Relaxed structures: SnC3

A uniaxial stress strained SnC3 along [001]. Positive strain is tensile. The atoms and the rest of the lattice relaxed, so that the only stress is the imposed one.

SnC3 (P-4m2), -1.6% uniaxial strain along [001], relaxed in PBE (GPAW):
{"group": "P-4m2", "cell": {"a": 2.996, "c": 4.591}, "sites": [["C", "1d", 0, 0, 0.5], ["C", "2g", 0, 0.5, 0.3219], ["Sn", "1b", 0.5, 0.5, 0]]}

SnC3 (P-4m2), -0.8% uniaxial strain along [001], relaxed in PBE (GPAW):
{"group": "P-4m2", "cell": {"a": 2.989, "c": 4.628}, "sites": [["C", "1d", 0, 0, 0.5], ["C", "2g", 0, 0.5, 0.3222], ["Sn", "1b", 0.5, 0.5, 0]]}

SnC3 (P-4m2), +0.8% uniaxial strain along [001], relaxed in PBE (GPAW):
{"group": "P-4m2", "cell": {"a": 2.976, "c": 4.703}, "sites": [["C", "1d", 0, 0, 0.5], ["C", "2g", 0, 0.5, 0.3229], ["Sn", "1b", 0.5, 0.5, 0]]}

SnC3 (P-4m2), +1.6% uniaxial strain along [001], relaxed in PBE (GPAW):
{"group": "P-4m2", "cell": {"a": 2.97, "c": 4.74}, "sites": [["C", "1d", 0, 0, 0.5], ["C", "2g", 0, 0.5, 0.3233], ["Sn", "1b", 0.5, 0.5, 0]]}

SnC3 (P-4m2), +1.6% uniaxial strain along [001], other dimensions held, relaxed in PBE (GPAW):
{"group": "P-4m2", "cell": {"a": 2.982, "c": 4.74}, "sites": [["C", "1d", 0, 0, 0.5], ["C", "2g", 0, 0.5, 0.3228], ["Sn", "1b", 0.5, 0.5, 0]]}
